Relaxed structures: Ca3La3Sn4

In Ca3La3Sn4, one La atom in 9 (site 1 of 2) was replaced by Y or Zr. All runs used one cell of 30 atoms, in which the atoms and the lattice relaxed.

Ca3La3Sn4 (Amm2), relaxed in r2SCAN:
{"group": "Amm2", "cell": {"a": 4.76, "b": 11.693, "c": 11.681}, "sites": [["Ca", "2b", 0.5, 0, 0.0006], ["Ca", "4d", 0, 0.249, 0.0763], ["La", "2b", 0.5, 0, 0.6555], ["La", "4e", 0.5, 0.1746, 0.3259], ["Sn", "2a", 0, 0, 0.2028], ["Sn", "2a", 0, 0, 0.4507], ["Sn", "4d", 0, 0.1242, 0.8265]]}

Ca3La3Sn4 (Amm2), relaxed in PBEsol:
{"group": "Amm2", "cell": {"a": 4.665, "b": 11.568, "c": 11.547}, "sites": [["Ca", "2b", 0.5, 0, 0], ["Ca", "4d", 0, 0.2493, 0.9237], ["La", "2b", 0.5, 0, 0.3443], ["La", "4e", 0.5, 0.1738, 0.6739], ["Sn", "2a", 0, 0, 0.5484], ["Sn", "2a", 0, 0, 0.7981], ["Sn", "4d", 0, 0.1252, 0.1736]]}

Ca3La3Sn4 (Amm2), relaxed in HISS:
{"group": "Amm2", "cell": {"a": 4.763, "b": 11.677, "c": 11.687}, "sites": [["Ca", "2a", 0, 0, 0.0007], ["Ca", "4e", 0.5, 0.2489, 0.0762], ["La", "2a", 0, 0, 0.6556], ["La", "4d", 0, 0.1745, 0.326], ["Sn", "2b", 0.5, 0, 0.2048], ["Sn", "2b", 0.5, 0, 0.4505], ["Sn", "4e", 0.5, 0.1236, 0.8255]]}

Ca3La3Sn4 (Amm2), relaxed in HSE06:
{"group": "Amm2", "cell": {"a": 4.751, "b": 11.684, "c": 11.689}, "sites": [["Ca", "2a", 0, 0, 0.0006], ["Ca", "4e", 0.5, 0.2489, 0.0762], ["La", "2a", 0, 0, 0.6557], ["La", "4d", 0, 0.1744, 0.3261], ["Sn", "2b", 0.5, 0, 0.2041], ["Sn", "2b", 0.5, 0, 0.451], ["Sn", "4e", 0.5, 0.1242, 0.8256]]}

Y substituting for La (site 1 of 2) in Ca3La3Sn4 (Amm2), 1 in 9, relaxed in r2SCAN:
30
Lattice="4.7337 -5.8452 5.8138 -4.7337 5.8452 5.8138 -9.4683 -5.8458 5.8138" pbc="T T T"
Ca 0 0 0.002
Sn -2.351 -0.007 2.378
La -4.734 -2.046 3.792
La 0.013 -2.049 3.812
Sn -2.338 -0.003 5.281
Ca -4.753 -5.824 5.817
Ca -7.121 -2.935 6.698
Ca -2.34 -2.932 6.701
Ca 2.359 -2.933 6.699
La -4.732 -0.009 7.621
Y 0 0 7.623
Sn -7.117 -5.838 8.191
Sn -2.367 -5.846 8.161
La -4.747 -7.881 9.591
La -9.481 -3.797 9.626
La -4.734 -3.8 9.606
La 0.012 -3.811 9.591
Sn -7.104 -1.453 9.613
Sn -11.879 -1.441 9.581
Sn -2.32 -1.449 9.583
Sn -2.323 1.441 9.581
Sn -7.098 1.452 9.613
Sn -2.367 -5.846 11.05
Sn -7.13 -5.843 11.095
Ca -4.716 -0.022 11.631
Ca -11.828 -2.912 12.513
Ca -7.129 -2.914 12.515
Ca -2.347 -2.911 12.511
La -4.737 -5.837 13.435
Sn -7.148 -4.397 15.396

Y substituting for La (site 1 of 2) in Ca3La3Sn4 (Amm2), 1 in 9, relaxed in PBEsol:
30
Lattice="4.6362 -5.787 5.7497 -4.6362 5.787 5.7497 -9.2728 -5.7873 5.7497" pbc="T T T"
Ca 0 0 0
Sn -2.301 -0.01 2.342
La -4.637 -2.019 3.754
La 0.013 -2.024 3.77
Sn -2.289 -0.004 5.233
Ca -4.659 -5.769 5.745
Ca -6.971 -2.901 6.624
Ca -2.294 -2.901 6.627
Ca 2.311 -2.903 6.624
La -4.633 -0.008 7.54
Y 0 0 7.539
Sn -6.972 -5.777 8.092
Sn -2.318 -5.787 8.061
La -4.649 -7.788 9.49
La -9.286 -3.763 9.52
La -4.636 -3.768 9.504
La 0.013 -3.787 9.49
Sn -11.636 -1.436 9.475
Sn -6.958 -1.448 9.508
Sn -2.271 -1.447 9.475
Sn -6.951 1.448 9.508
Sn -2.273 1.436 9.475
Sn -2.318 -5.787 10.939
Sn -6.984 -5.783 10.982
Ca -4.614 -0.019 11.494
Ca -11.583 -2.885 12.374
Ca -6.979 -2.886 12.377
Ca -2.301 -2.886 12.374
La -4.64 -5.779 13.289
Sn -7.002 -4.341 15.225

Y substituting for La (site 1 of 2) in Ca3La3Sn4 (Amm2), 1 in 9, relaxed in HISS:
30
Lattice="4.7388 -5.8357 5.8168 -4.7388 5.8357 5.8168 -9.4783 -5.8362 5.8168" pbc="T T T"
Ca 0 0 0.002
Sn -2.354 -0.007 2.402
La -4.74 -2.041 3.795
La 0.013 -2.044 3.814
Sn -2.343 -0.003 5.282
Ca -4.756 -5.816 5.822
Ca -7.128 -2.932 6.7
Ca -2.346 -2.929 6.702
Ca 2.365 -2.93 6.702
La -4.741 -0.01 7.627
Y 0 0 7.627
Sn -7.124 -5.829 8.219
Sn -2.37 -5.836 8.188
La -4.751 -7.867 9.598
La -9.491 -3.792 9.631
La -4.739 -3.796 9.612
La 0.012 -3.805 9.598
Sn -11.889 -1.432 9.575
Sn -7.112 -1.444 9.606
Sn -2.323 -1.44 9.576
Sn -7.105 1.443 9.606
Sn -2.328 1.431 9.575
Sn -7.136 -5.834 11.099
Sn -2.37 -5.836 11.054
Ca -4.722 -0.02 11.639
Ca -11.843 -2.906 12.519
Ca -7.132 -2.907 12.519
Ca -2.351 -2.905 12.517
La -4.738 -5.827 13.444
Sn -7.155 -4.397 15.393

Y substituting for La (site 1 of 2) in Ca3La3Sn4 (Amm2), 1 in 9, relaxed in HSE06:
30
Lattice="4.7259 -5.8408 5.8191 -4.7259 5.8408 5.8191 -9.4525 -5.8414 5.8191" pbc="T T T"
Ca 0 0 0.002
Sn -2.348 -0.008 2.395
La -4.727 -2.042 3.797
La 0.013 -2.046 3.815
Sn -2.336 -0.003 5.288
Ca -4.744 -5.822 5.823
Ca -7.108 -2.934 6.702
Ca -2.338 -2.932 6.705
Ca 2.357 -2.933 6.704
La -4.727 -0.01 7.63
Y 0 0 7.629
Sn -7.105 -5.833 8.214
Sn -2.363 -5.841 8.183
La -4.739 -7.872 9.602
La -9.466 -3.795 9.635
La -4.726 -3.799 9.616
La 0.012 -3.81 9.602
Sn -7.093 -1.451 9.612
Sn -11.857 -1.439 9.581
Sn -2.317 -1.447 9.582
Sn -2.321 1.439 9.581
Sn -7.086 1.451 9.612
Sn -7.117 -5.839 11.107
Sn -2.363 -5.841 11.063
Ca -4.708 -0.02 11.643
Ca -11.81 -2.909 12.523
Ca -7.114 -2.91 12.524
Ca -2.344 -2.908 12.521
La -4.726 -5.832 13.449
Sn -7.136 -4.394 15.401

Zr substituting for La (site 1 of 2) in Ca3La3Sn4 (Amm2), 1 in 9, relaxed in r2SCAN:
30
Lattice="4.6953 -5.8464 5.7764 -4.6953 5.8464 5.7764 -9.3958 -5.8505 5.7764" pbc="T T T"
Ca 0 0 0.016
Sn -2.311 -0.013 2.388
La -4.696 -2.056 3.769
La 0.026 -2.064 3.792
Sn -2.26 -0.008 5.309
Ca -4.724 -5.787 5.782
Ca -7.084 -2.933 6.65
Ca 2.31 -2.931 6.645
Ca -2.274 -2.928 6.657
La -4.686 -0.023 7.574
Zr 0 0 7.6
Sn -2.35 -5.848 8.1
Sn -7.085 -5.837 8.164
La -4.725 -7.874 9.534
La -4.699 -3.794 9.545
La 0.024 -3.823 9.534
Sn -11.852 -1.425 9.461
Sn -2.235 -1.441 9.474
Sn -2.239 1.421 9.461
La -9.422 -3.787 9.568
Sn -7.056 -1.455 9.556
Sn -7.035 1.451 9.556
Sn -2.35 -5.848 10.977
Sn -7.136 -5.843 11.086
Ca -4.672 -0.063 11.558
Ca -11.706 -2.92 12.421
Ca -7.122 -2.922 12.433
Ca -2.312 -2.917 12.426
La -4.71 -5.828 13.35
Sn -7.161 -4.409 15.251

Zr substituting for La (site 1 of 2) in Ca3La3Sn4 (Amm2), 1 in 9, relaxed in PBEsol:
30
Lattice="4.6018 -5.7892 5.7104 -4.6018 5.7892 5.7104 -9.2092 -5.7936 5.7104" pbc="T T T"
Ca 0 0 0.011
Sn -2.263 -0.02 2.353
La -4.603 -2.033 3.733
La 0.028 -2.044 3.745
Sn -2.206 -0.01 5.263
Ca -4.642 -5.733 5.701
Ca -6.939 -2.902 6.573
Ca -2.221 -2.903 6.581
Ca 2.253 -2.906 6.566
La -4.588 -0.023 7.494
Zr 0 0 7.515
Sn -2.304 -5.791 7.999
Sn -6.946 -5.774 8.064
Sn -11.621 -1.422 9.348
Sn -2.19 1.417 9.348
La -4.636 -7.773 9.435
La -4.607 -3.76 9.443
La 0.028 -3.81 9.435
Sn -6.916 -1.45 9.446
Sn -2.185 -1.442 9.362
Sn -6.895 1.446 9.446
La -9.237 -3.749 9.456
Sn -2.304 -5.791 10.866
Sn -7.003 -5.784 10.973
Ca -4.567 -0.061 11.411
Ca -11.462 -2.888 12.276
Ca -6.988 -2.891 12.291
Ca -2.27 -2.892 12.284
La -4.621 -5.77 13.204
Sn -7.025 -4.351 15.072

Zr substituting for La (site 1 of 2) in Ca3La3Sn4 (Amm2), 1 in 9, relaxed in HISS:
30
Lattice="4.6953 -5.8377 5.778 -4.6953 5.8377 5.778 -9.3946 -5.8409 5.778" pbc="T T T"
Ca 0 0 0.022
Sn -2.308 -0.012 2.415
La -4.696 -2.05 3.77
La 0.027 -2.06 3.793
Sn -2.259 -0.009 5.313
Ca -4.721 -5.776 5.788
Ca -7.083 -2.929 6.65
Ca 2.315 -2.926 6.645
Ca -2.279 -2.926 6.656
La -4.69 -0.026 7.575
Zr 0 0 7.612
Sn -2.35 -5.839 8.124
Sn -7.086 -5.829 8.193
Sn -11.854 -1.413 9.447
Sn -2.236 1.41 9.447
La -4.725 -7.86 9.539
La -4.698 -3.791 9.548
La 0.026 -3.818 9.539
Sn -7.057 -1.445 9.549
Sn -2.228 -1.431 9.459
Sn -7.033 1.442 9.549
La -9.422 -3.781 9.571
Sn -2.35 -5.839 10.977
Sn -7.136 -5.832 11.091
Ca -4.674 -0.065 11.566
Ca -11.71 -2.915 12.423
Ca -7.116 -2.915 12.434
Ca -2.311 -2.912 12.428
La -4.704 -5.815 13.353
Sn -7.167 -4.41 15.237

Zr substituting for La (site 1 of 2) in Ca3La3Sn4 (Amm2), 1 in 9, relaxed in HSE06:
30
Lattice="4.6854 -5.8427 5.7803 -4.6854 5.8427 5.7803 -9.3752 -5.8461 5.7803" pbc="T T T"
Ca 0 0 0.02
Sn -2.304 -0.013 2.408
La -4.687 -2.054 3.773
La 0.027 -2.062 3.793
Sn -2.252 -0.009 5.319
Ca -4.715 -5.783 5.787
Ca 2.307 -2.93 6.646
Ca -7.068 -2.932 6.652
Ca -2.271 -2.929 6.658
La -4.68 -0.025 7.58
Zr 0 0 7.613
Sn -2.345 -5.844 8.12
Sn -7.071 -5.833 8.188
La -4.716 -7.863 9.545
La 0.026 -3.825 9.544
Sn -11.829 -1.421 9.453
Sn -2.225 -1.44 9.466
Sn -2.232 1.418 9.453
La -9.403 -3.784 9.573
La -4.688 -3.792 9.553
Sn -7.042 -1.453 9.554
Sn -7.019 1.449 9.554
Sn -2.345 -5.844 10.987
Sn -7.123 -5.837 11.1
Ca -4.66 -0.063 11.567
Ca -11.682 -2.916 12.427
Ca -7.104 -2.917 12.439
Ca -2.307 -2.914 12.433
La -4.696 -5.821 13.36
Sn -7.15 -4.407 15.246
